Crystal record: Mo2Ga3 (P4/m)

Mo2Ga3 was built from Ta2Ga3 (P4/m; itself made from Ti2Ga3 by substitution) by replacing Ta by Mo.

VASP relaxed the cell in PBEsol, with PBE PAW potentials (Ga_d, Mo_sv), a 450 eV cutoff, Gaussian smearing of 0.1 eV. A copy was also relaxed with the machine-learned potential PET-OMat-S and PBE (our DFT code).

Computing times, on virtual CPUs of a shared Intel Xeon (Granite Rapids) server
Method | k-points | One run
PBEsol (VASP) | 5×5×8 | not given
PBE (our DFT code) | 5×5×8 | 24 s on 1 CPU
r2SCAN (our DFT code) | 5×5×8 | 48 s on 1 CPU
PET-OMat-S | n/a | under 1 s on 1 CPU
One run is the wall time to compute the 10-atom cell from scratch, at fixed geometry with those k-points, plus any analysis of its bands, orbitals and charges, which differs between methods.

The density of states is a broadened average over interpolated bands, and can be 20% or more from the value at the Fermi level itself.

The crystal is tetragonal (P4/m). Its primitive cell in fractional coordinates:
a, b, c = 6.442, 6.442, 3.601 Å; α, β, γ = 90°, 90°, 90°
Ga 0.4031 0.8345 0
Ga 0.8345 0.5969 0
Ga 0.5969 0.1655 0
Ga 0.1655 0.4031 0
Ga 0.5 0.5 0.5
Ga 0 0 0
Mo 0.7042 0.8469 0.5
Mo 0.1531 0.7042 0.5
Mo 0.8469 0.2958 0.5
Mo 0.2958 0.1531 0.5

Property | PBEsol | PET-OMat-S | PBE
Formation energy (eV/atom) | −0.048 | 0.008 | −0.005
Volume per atom (Å³) | 14.94 | 15.54 | 15.51
Bulk modulus (GPa) | n/a | 150 | n/a
Density of states at E_F (states/eV per atom) | 0.60 | n/a | 0.62

It has no band gap in PBEsol, and the states at the Fermi level are mainly Mo d.

At 0 K, PET-OMat-S finds no imaginary vibration in a supercell of 80 atoms.